NaCu3ZrTeSeS2 (Cm)

NaCu3ZrTeSeS2 was derived from NaAg3ZrSe4 (P-43m) by replacing 50% of the Se by S in an ordered pattern, then replacing Ag by Cu, then replacing 50% of the Se by Te in an ordered pattern.

The geometry is from HSE06 (our DFT code, 420 eV cutoff) under symmetry constraints. Single-point runs followed with G0W0@r2SCAN (VASP). Values from r2SCAN (our DFT code) follow a separate relaxation.

Computing times, on virtual CPUs of a shared AMD EPYC server
Method | k-points | One run
HSE06 (our DFT code) | 4×4×4 | 2 min on 2 CPUs
r2SCAN (our DFT code) | 5×5×5 | 1.8 min on 1 CPU
mBJ (VASP) | 5×5×5 | not given
LMBJ (VASP) | 5×5×5 | not given
DD-RSH-CAM+SOC (our DFT code) | 3×3×3 | 8.7 min on 4 CPUs
G0W0@r2SCAN (VASP) | 2×2×2 | not given
evGW@r2SCAN (VASP) | 2×2×2 | not given
One run is the wall time to compute the 9-atom cell from scratch, at fixed geometry with those k-points, plus any analysis of its bands, orbitals and charges, which differs between methods. One run of DD-RSH-CAM+SOC (our DFT code) leaves out the run for its permittivity. Semilocal runs correct the energies, forces and stresses of HSE06 (our DFT code) for a coarse k-mesh, and a single run's time leaves them out.

The G0W0@r2SCAN gap is rough, as its basis and k-mesh aren't fully converged. Spin-orbit coupling is left out of the properties listed below, though the crystal holds Te. The formation energy's elemental references include the S8 molecule.

The crystal is monoclinic (Cm). Its primitive cell in extended XYZ format, in Å:
9
Lattice="5.8995 -0.1114 0.1114 -0.1065 5.9443 0.2094 0.1065 0.2094 5.9443" pbc="T T T"
Na 0.799 0.625 5.529
S 1.457 1.585 1.864
S 1.457 4.29 4.568
Te 4.406 4.526 1.628
Se 4.222 1.48 4.674
Zr 2.87 2.962 3.192
Cu 5.843 2.902 3.251
Cu 2.747 5.926 3.259
Cu 2.747 2.895 0.228

At 0 K, PBEsol in our DFT code finds no imaginary vibration at the zone centre.

Property | Method and value
Band gap (eV) | HSE06 gives 2.43, G0W0@r2SCAN gives 2.10, r2SCAN gives 1.83
Formation energy (eV/atom) | HSE06 gives −0.865, r2SCAN gives −0.817
Volume per atom (Å³) | HSE06 gives 23.12, r2SCAN gives 22.43
Bulk modulus (GPa) | HSE06 gives 35, r2SCAN gives 41

In HSE06 the gap is indirect. evGW@r2SCAN tends to overestimate gaps. The self-consistent evGW@r2SCAN in the program VASP gives a band gap of 2.43 eV. All-electron LDA in the program FLEUR disagrees on the band gap, giving 1.16 eV.